Eu2CrMnBi4 (Imm2)

The starting structure is that of EuMnBi2 (I4/mmm), with 1/2 of the Mn replaced by Cr in one ordered arrangement.

How was it computed?
Structure relaxed by PBE in a DFT program. Relaxed separately: the machine-learned potential PET-OMat-S and r2SCAN.

Computing times, on virtual CPUs of a shared Intel Xeon (Granite Rapids) server
Method | k-points | One run
PBE | 8×8×8 | 88 s on 16 CPUs
r2SCAN | 8×8×8 | 1.7 min on 16 CPUs
PET-OMat-S | n/a | under 1 s on 1 CPU
One run is the wall time to compute the 8-atom cell from scratch, at fixed geometry with those k-points, plus any analysis of its bands, orbitals and charges, which differs between methods.

The relaxed crystal lies within 0.1 Å of the higher symmetry I-4m2. In a test of crystals so near a higher symmetry, about one in twenty had stopped over 1 meV per atom short of its minimum. The formation energy's elemental references include antiferromagnetic fcc Mn. PBE: Without U the 4f levels lie too near the Fermi level. r2SCAN: Without U the 4f levels lie too near the Fermi level. Bulk Eu2CrMnBi4 was computed with one antiparallel order, which can lower its symmetry. At its relaxed geometry under PBE, the parallel order ends about 150 meV per magnetic atom higher, and no other order was tried.

Where are the atoms?
The crystal is orthorhombic (Imm2). Its primitive cell in POSCAR format:
Eu2CrMnBi4
1.0
0 -4.5546 0
-4.5318 0 0
2.2659 -2.2773 -10.8805
Cr Mn Eu Bi
1 1 2 4
Direct
0.2504 0.2496 0.4992
0.7507 0.7493 0.4986
0.8777 0.1223 0.2446
0.1215 0.8785 0.7569
0.9998 0.5002 0.0004
0.4993 0.0007 0.0014
0.6707 0.3293 0.6586
0.3298 0.6702 0.3403

What is known of its stability?
At 0 K, PET-OMat-S finds no imaginary vibration in a supercell of 32 atoms.

What does the calculation predict?
Property | PBE | PET-OMat-S | r2SCAN
Formation energy (eV/atom) | −0.322 | −0.253 | −0.547
Spin moment per atom (μB) | 0.04 | n/a | 0.05
Volume per atom (Å³) | 28.07 | 28.98 | 28.55
Bulk modulus (GPa) | n/a | 33 | n/a

It has no band gap in PBE, and the states at the Fermi level are mainly Eu f.